Relaxed structures: Ca2HFBr2

In Ca2HFBr2, a fraction x of the Br atoms was replaced by Cl. Every composition used one cell of 12 atoms with 4 of these sites, and the atoms and the lattice relaxed.

Ca2HFBr2 (P-4m2), relaxed in r2SCAN+D3(BJ) (our DFT code) (doubtful):
{"group": "P-4m2", "cell": {"a": 3.844, "c": 7.954}, "sites": [["Br", "2g", 0, 0.5, 0.3308], ["Ca", "2g", 0, 0.5, 0.8373], ["F", "1b", 0.5, 0.5, 0], ["H", "1a", 0, 0, 0]]}

Ca2HFBr2 (P-4m2), relaxed in rVV10 (our DFT code):
{"group": "P-4m2", "cell": {"a": 3.872, "c": 8.006}, "sites": [["Br", "2g", 0, 0.5, 0.3339], ["Ca", "2g", 0, 0.5, 0.8367], ["F", "1b", 0.5, 0.5, 0], ["H", "1a", 0, 0, 0]]}

Ca2HFBr2 (P-4m2), relaxed in optB88-vdW (VASP):
{"group": "P-4m2", "cell": {"a": 3.86, "c": 7.988}, "sites": [["Br", "2g", 0, 0.5, 0.3328], ["Ca", "2g", 0, 0.5, 0.8364], ["F", "1b", 0.5, 0.5, 0], ["H", "1a", 0, 0, 0]]}

Ca2HFBr2 (P-4m2), relaxed in HSE06+D3(BJ) (our DFT code):
{"group": "P-4m2", "cell": {"a": 3.84, "c": 7.641}, "sites": [["Br", "2g", 0, 0.5, 0.3388], ["Ca", "2g", 0, 0.5, 0.8315], ["F", "1b", 0.5, 0.5, 0], ["H", "1a", 0, 0, 0]]}

Ca4H2F2Br3Cl (Fmm2), relaxed in rVV10 (our DFT code):
{"group": "Fmm2", "cell": {"a": 7.705, "b": 7.716, "c": 15.62}, "sites": [["Br", "4a", 0, 0, 0.5792], ["Br", "8b", 0.25, 0.25, 0.4209], ["Ca", "4a", 0, 0, 0.3316], ["Ca", "4a", 0, 0, 0.8326], ["Ca", "8b", 0.25, 0.25, 0.1637], ["Cl", "4a", 0, 0, 0.0909], ["F", "8c", 0, 0.2493, 0.749], ["H", "8d", 0.2491, 0, 0.7492]]}

Ca4H2F2Br3Cl (Fmm2), relaxed in HSE06+D3(BJ) (our DFT code):
{"group": "Fmm2", "cell": {"a": 7.662, "b": 7.675, "c": 14.804}, "sites": [["Br", "4a", 0, 0, 0.5772], ["Br", "8b", 0.25, 0.25, 0.424], ["Ca", "4a", 0, 0, 0.3345], ["Ca", "4a", 0, 0, 0.8356], ["Ca", "8b", 0.25, 0.25, 0.1605], ["Cl", "4a", 0, 0, 0.087], ["F", "8c", 0, 0.2494, 0.7491], ["H", "8d", 0.2491, 0, 0.7493]]}

Ca2HFBrCl (I212121), relaxed in rVV10 (our DFT code):
{"group": "I2_12_12_1", "cell": {"a": 5.423, "b": 5.443, "c": 15.179}, "sites": [["Br", "4c", 0, 0.25, 0.1749], ["Ca", "4c", 0, 0.25, 0.4133], ["Ca", "4c", 0, 0.25, 0.9125], ["Cl", "4c", 0, 0.25, 0.6638], ["F", "4b", 0.25, 0.0012, 0], ["H", "4b", 0.25, 0.4982, 0]]}

Ca2HFBrCl (I212121), relaxed in optB88-vdW (VASP):
{"group": "I2_12_12_1", "cell": {"a": 5.417, "b": 5.434, "c": 15.019}, "sites": [["Br", "4c", 0, 0.25, 0.1749], ["Ca", "4c", 0, 0.25, 0.4126], ["Ca", "4c", 0, 0.25, 0.9118], ["Cl", "4c", 0, 0.25, 0.6645], ["F", "4b", 0.25, 0.0011, 0], ["H", "4b", 0.25, 0.4982, 0]]}

Ca2HFBrCl (I212121), relaxed in HSE06+D3(BJ) (our DFT code):
{"group": "I2_12_12_1", "cell": {"a": 5.413, "b": 5.426, "c": 14.294}, "sites": [["Br", "4c", 0, 0.25, 0.1772], ["Ca", "4c", 0, 0.25, 0.4102], ["Ca", "4c", 0, 0.25, 0.9085], ["Cl", "4c", 0, 0.25, 0.6687], ["F", "4b", 0.25, 0.0011, 0], ["H", "4b", 0.25, 0.4983, 0]]}

Ca4H2F2BrCl3 (Fmm2), relaxed in rVV10 (our DFT code):
{"group": "Fmm2", "cell": {"a": 7.708, "b": 7.724, "c": 14.288}, "sites": [["Br", "4a", 0, 0, 0.9307], ["Ca", "4a", 0, 0, 0.1567], ["Ca", "4a", 0, 0, 0.6534], ["Ca", "8b", 0.25, 0.25, 0.3401], ["Cl", "4a", 0, 0, 0.4231], ["Cl", "8b", 0.25, 0.25, 0.0794], ["F", "8d", 0.2492, 0, 0.7491], ["H", "8c", 0, 0.2494, 0.7495]]}

Ca4H2F2BrCl3 (Fmm2), relaxed in HSE06+D3(BJ) (our DFT code):
{"group": "Fmm2", "cell": {"a": 7.648, "b": 7.659, "c": 13.82}, "sites": [["Br", "4a", 0, 0, 0.9308], ["Ca", "4a", 0, 0, 0.1559], ["Ca", "4a", 0, 0, 0.6518], ["Ca", "8b", 0.25, 0.25, 0.3421], ["Cl", "4a", 0, 0, 0.4246], ["Cl", "8b", 0.25, 0.25, 0.0776], ["F", "8d", 0.2492, 0, 0.7492], ["H", "8c", 0, 0.2493, 0.7496]]}

Ca2HFCl2 (P-4m2), relaxed in r2SCAN+D3(BJ) (our DFT code):
{"group": "P-4m2", "cell": {"a": 3.832, "c": 6.78}, "sites": [["Ca", "2g", 0, 0.5, 0.8067], ["Cl", "2g", 0, 0.5, 0.352], ["F", "1b", 0.5, 0.5, 0], ["H", "1a", 0, 0, 0]]}

Ca2HFCl2 (P-4m2), relaxed in rVV10 (our DFT code):
{"group": "P-4m2", "cell": {"a": 3.862, "c": 6.836}, "sites": [["Ca", "2g", 0, 0.5, 0.8063], ["Cl", "2g", 0, 0.5, 0.3535], ["F", "1b", 0.5, 0.5, 0], ["H", "1a", 0, 0, 0]]}

Ca2HFCl2 (P-4m2), relaxed in optB88-vdW (VASP):
{"group": "P-4m2", "cell": {"a": 3.85, "c": 6.805}, "sites": [["Ca", "2g", 0, 0.5, 0.8057], ["Cl", "2g", 0, 0.5, 0.3534], ["F", "1b", 0.5, 0.5, 0], ["H", "1a", 0, 0, 0]]}

Ca2HFCl2 (P-4m2), relaxed in HSE06+D3(BJ) (our DFT code):
{"group": "P-4m2", "cell": {"a": 3.818, "c": 6.704}, "sites": [["Ca", "2g", 0, 0.5, 0.8052], ["Cl", "2g", 0, 0.5, 0.3538], ["F", "1b", 0.5, 0.5, 0], ["H", "1a", 0, 0, 0]]}
